Monoclinic TaPt2Se4Te2 from first principles

This crystal was derived from MoPt2Se4Te2 (Cm; itself made from PtSe2 by substitution) by replacing Mo by Ta.

Method
VASP relaxed the cell in rev-vdW-DF2, with PBE PAW potentials (Se, Te, Ta_pv, Pt), a 450 eV cutoff, Gaussian smearing of 0.1 eV.

Computing times, on virtual CPUs of a shared Intel Xeon server
Method | k-points | One run
rev-vdW-DF2 (VASP) | 8×5×8 | 2.3 min on 6 CPUs
r2SCAN+rVV10 (VASP) | 8×5×8 | 4.6 min on 4 CPUs
One run is the wall time to compute the 9-atom cell from scratch, at fixed geometry with those k-points, plus any analysis of its bands, orbitals and charges, which differs between methods.

The density of states is a broadened average over interpolated bands, and can be 20% or more from the value at the Fermi level itself. A review of the runs doubts the density of states, as the average over energy may be far from the value at the Fermi level itself, and can even change the other way.

Structure
The crystal is monoclinic (Cm). Its primitive cell in extended XYZ format, in Å:
9
Lattice="0 3.713 0 0.0737 0 5.9378 9.5886 -1.8565 0.0984" pbc="T T T"
Se 1.29 1.856 4.576
Se 5.392 1.856 1.736
Se 7.467 1.856 4.654
Se 4.302 0 4.236
Ta 6.054 0 5.954
Te 8.47 0 1.588
Te 2.173 0 1.461
Pt 0.091 0 5.891
Pt 3.559 1.856 5.924

Properties
Method | Formation energy (eV/atom) | Volume per atom (Å³) | Density of states at E_F (states/eV per atom)
rev-vdW-DF2 | −0.422 | 23.49 | 0.46

It has no band gap in rev-vdW-DF2, and the states at the Fermi level are mainly Pt d, Ta d and Se p.